NiTlTe (C2/m)

This crystal was modelled from PtTlSe (C2/m) by replacing Pt by Ni, then replacing Se by Te.

Method
Our DFT code relaxed the cell in r2SCAN, with our DFT code's soft PAW datasets, plane waves to 500 eV, Gaussian smearing of 0.1 eV. A copy was also relaxed with the hybrid HSE06 (our DFT code), PBEsol (our DFT code) and the machine-learned potential PET-OMat-S.

Computing times, on virtual CPUs of a shared AMD EPYC server
Method | k-points | One run
r2SCAN (our DFT code) | 12×12×7 | 82 s on 2 CPUs
r2SCAN (GPAW) | 12×12×7 | not given
PBEsol (our DFT code) | 12×12×7 | 1.7 min on 1 CPU
OFR2 (VASP) | 12×12×7 | not given
r2SCAN+rVV10 (our DFT code) | 12×12×7 | 51 s on 2 CPUs
HISS (our DFT code) | 10×10×6 | 56 s on 12 CPUs
HSE06 (our DFT code) | 10×10×6 | 64 s on 12 CPUs
PET-OMat-S | n/a | under 1 s on 1 CPU
PBEsol+DMFT (w2dynamics) | 10×6×10 | not given
One run is the wall time to compute the 6-atom cell from scratch, at fixed geometry with those k-points, plus any analysis of its bands, orbitals and charges, which differs between methods. DMFT's k-points and times are for primitive cells, which can have fewer atoms, and one run covers its bands and all the iterations of its loop.

The properties listed below are for a state with no moment on Ni. HSE06 tends to make a metal's bands too wide and its moments too large, so a GGA is often nearer to measurement. The density of states is a broadened average over interpolated bands, and can be 20% or more from the value at the Fermi level itself.

Properties
Method | Formation energy (eV/atom) | Volume per atom (Å³) | Density of states at E_F (states/eV per atom) | Highest phonon at Γ (cm⁻¹)
r2SCAN | −0.132 | 25.03 | 0.31 | n/a
HSE06 | −0.209 | 25.77 | 0.23 | 246
PBEsol | −0.099 | 23.58 | 0.34 | 252
PET-OMat-S | −0.135 | 25.92 | n/a | 245

It has no band gap in r2SCAN. It has none in HISS or HSE06 either. Dynamical mean-field theory (PBEsol+DMFT in w2dynamics; U = 8.5 eV and J = 0.93 eV on Ni d; a static U of 2 eV on Te p) describes the paramagnet at 600 K. Such results depend on U and J, and some true Mott insulators stay metals. The paramagnet is a Fermi liquid. It has a mass enhancement of 1.2 and no large unscreened d moment.

Stability
At 0 K, PBEsol finds almost no stiffness against one strain, though HSE06 finds no imaginary vibration at the zone centre.

Structure
The crystal is monoclinic (C2/m). Its primitive cell in POSCAR format:
NiTlTe
1.0
6.1082 -1.927 -0.0275
6.1082 1.927 -0.0275
-0.3497 0 6.3809
Te Ni Tl
2 2 2
Direct
0.3971 0.3971 0.1556
0.6029 0.6029 0.8444
0 0 0
0.5 0.5 0.5
0.1399 0.1399 0.3634
0.8601 0.8601 0.6366